Relaxed structures: SrInClBr2

One point defect at a time was put into SrInClBr2: Cl vacancy; In-on-Br antisite (4-fold site). The perfect cell has 30 atoms. Its lattice was held, and the atoms relaxed.

A neutral In-on-Br antisite (4-fold site) in SrInClBr2 (P21/m), 30-atom cell, relaxed in HSE06 (doubtful: the cell, or its vacuum, may be too small for this result):
30
Lattice="7.8025 -4.7545 0.0992 0.0634 4.7545 9.606 -7.8025 -9.5089 -0.0992" pbc="T T T"
In -0.166 -7.006 0.032
In -3.091 -5.683 0.65
In -2.089 -10.518 0.735
In 5.688 -5.834 0.74
Br 2.634 -5.812 1.048
Br -4.994 -10.621 1.05
Br 0.224 -8.345 3.147
Br 0.088 -3.468 3.108
Br 0.253 1.362 3.113
Cl -2.956 -5.889 4.03
Cl 4.942 -5.879 3.984
Cl 5 -1.063 4.043
Sr 1.983 -5.828 4.068
Sr 2.026 -1.083 4.145
Sr -5.862 -5.923 4.373
Sr -2.015 -3.459 5.425
Sr -1.979 -8.245 5.526
Cl 2.883 -3.487 5.51
Sr 5.816 -3.494 5.471
Cl -4.987 -3.414 5.559
Cl -4.913 -8.318 5.683
Br -0.129 -5.788 6.435
Br -0.169 -1.127 6.444
Br -0.215 -10.645 6.577
Br -2.938 -3.402 8.406
Br 5.034 -3.48 8.451
Br -2.429 -8.116 8.571
In -6.143 -3.548 8.714
In 1.172 -5.001 9.416
In 0.481 0.974 9.534

A neutral In-on-Br antisite (4-fold site) in SrInClBr2 (P21/m), 30-atom cell, relaxed in PBEsol (doubtful: the cell, or its vacuum, may be too small for this result):
30
Lattice="7.4998 -4.7108 0.1415 0.1192 4.7108 9.1605 -7.4998 -9.4215 -0.1415" pbc="T T T"
In -0.158 -6.888 0.033
In -1.926 -10.349 0.632
In -2.949 -5.506 0.736
In 5.755 -5.863 0.754
Br 2.611 -5.729 0.935
Br 2.602 -1.2 0.921
Br -7.255 -8.102 2.636
Br 0.198 -8.277 2.931
Br 0.058 -3.47 2.916
Cl -2.647 -10.485 3.632
Cl 4.817 -5.857 3.792
Cl -2.691 -5.871 3.879
Sr 1.916 -5.798 3.877
Sr 1.945 -1.113 3.872
Sr -5.55 -5.883 3.961
Sr 5.624 -3.466 5.216
Sr -1.853 -8.229 5.309
Cl 2.757 -3.459 5.288
Cl -4.815 -3.436 5.268
Sr -1.921 -3.434 5.273
Cl -4.742 -8.266 5.362
Br -0.119 -1.087 6.192
Br -0.115 -10.603 6.278
Br -0.084 -5.757 6.275
Br 4.844 -3.374 8.111
Br -2.94 -3.235 8.149
Br -2.279 -8.112 8.275
In 1.268 -8.154 8.653
In 0.666 1.027 8.988
In 1.271 -4.902 9.121

A neutral In-on-Br antisite (4-fold site) in SrInClBr2 (P21/m), 30-atom cell, relaxed in r2SCAN (doubtful: the cell, or its vacuum, may be too small for this result):
30
Lattice="7.7212 -4.7135 0.1634 0.1433 4.7135 9.487 -7.7212 -9.4271 -0.1634" pbc="T T T"
In -0.19 -6.892 0.037
In -2.024 -10.414 0.666
In 5.744 -5.844 0.739
In -3.093 -5.587 0.691
Br -4.913 -10.581 0.945
Br 2.665 -5.747 1.022
Br -7.428 -8.092 2.821
Br 0.117 -3.451 3.049
Br 0.25 -8.267 3.082
Cl -2.715 -10.485 3.806
Cl 4.945 -5.844 3.934
Cl -2.823 -5.853 3.982
Sr 1.999 -5.786 4.029
Sr 2.041 -1.087 4.083
Sr -5.73 -5.88 4.19
Sr 5.799 -3.472 5.434
Sr -1.965 -3.426 5.384
Sr -1.903 -8.202 5.465
Cl 2.874 -3.461 5.501
Cl -4.923 -3.4 5.477
Cl -4.839 -8.259 5.588
Br -0.087 -5.735 6.418
Br -0.121 -1.112 6.381
Br -0.151 -10.591 6.485
Br -2.918 -3.311 8.336
Br 4.99 -3.454 8.393
Br -2.364 -8.086 8.486
In -6.138 -3.457 8.658
In 1.238 -4.908 9.329
In 0.651 0.996 9.403
